Relaxed structures: Ga5PAs2Sb2

In Ga5PAs2Sb2, every As atom was replaced by N or Bi. Each began in the structure of Ga5PAs2Sb2, and the atoms and the lattice relaxed within its symmetry.

Ga5PAs2Sb2 (R3m), relaxed in r2SCAN+D4:
{"group": "R3m", "cell": {"a": 4.094, "c": 50.238}, "sites": [["As", "3a", 0, 0, 0.6525], ["As", "3a", 0, 0, 0.8496], ["Ga", "3a", 0, 0, 0.0013], ["Ga", "3a", 0, 0, 0.1985], ["Ga", "3a", 0, 0, 0.3955], ["Ga", "3a", 0, 0, 0.604], ["Ga", "3a", 0, 0, 0.8011], ["P", "3a", 0, 0, 0.0483], ["Sb", "3a", 0, 0, 0.2509], ["Sb", "3a", 0, 0, 0.4481]]}

Ga5PN2Sb2 (R3m), relaxed in PBEsol:
{"group": "R3m", "cell": {"a": 3.713, "c": 48.521}, "sites": [["Ga", "3a", 0, 0, 0.0053], ["Ga", "3a", 0, 0, 0.1888], ["Ga", "3a", 0, 0, 0.3878], ["Ga", "3a", 0, 0, 0.6057], ["Ga", "3a", 0, 0, 0.8071], ["N", "3a", 0, 0, 0.1491], ["N", "3a", 0, 0, 0.3483], ["P", "3a", 0, 0, 0.9561], ["Sb", "3a", 0, 0, 0.5509], ["Sb", "3a", 0, 0, 0.7508]]}

Ga5PN2Sb2 (R3m), relaxed in r2SCAN+D4:
{"group": "R3m", "cell": {"a": 3.748, "c": 47.726}, "sites": [["Ga", "3a", 0, 0, 0.1935], ["Ga", "3a", 0, 0, 0.3945], ["Ga", "3a", 0, 0, 0.6112], ["Ga", "3a", 0, 0, 0.8105], ["Ga", "3a", 0, 0, 0.9945], ["N", "3a", 0, 0, 0.6513], ["N", "3a", 0, 0, 0.8507], ["P", "3a", 0, 0, 0.0443], ["Sb", "3a", 0, 0, 0.2498], ["Sb", "3a", 0, 0, 0.4497]]}

Ga5PBi2Sb2 (R3m), relaxed in PBEsol:
{"group": "R3m", "cell": {"a": 4.29, "c": 52.687}, "sites": [["Bi", "3a", 0, 0, 0.1517], ["Bi", "3a", 0, 0, 0.3469], ["Ga", "3a", 0, 0, 0.2035], ["Ga", "3a", 0, 0, 0.3985], ["Ga", "3a", 0, 0, 0.6043], ["Ga", "3a", 0, 0, 0.7991], ["Ga", "3a", 0, 0, 0.994], ["P", "3a", 0, 0, 0.9493], ["Sb", "3a", 0, 0, 0.5537], ["Sb", "3a", 0, 0, 0.749]]}

Ga5PBi2Sb2 (R3m), relaxed in r2SCAN+D4:
{"group": "R3m", "cell": {"a": 4.286, "c": 52.575}, "sites": [["Bi", "3a", 0, 0, 0.6531], ["Bi", "3a", 0, 0, 0.8484], ["Ga", "3a", 0, 0, 0.0057], ["Ga", "3a", 0, 0, 0.2009], ["Ga", "3a", 0, 0, 0.3959], ["Ga", "3a", 0, 0, 0.6014], ["Ga", "3a", 0, 0, 0.7966], ["P", "3a", 0, 0, 0.0505], ["Sb", "3a", 0, 0, 0.251], ["Sb", "3a", 0, 0, 0.4464]]}
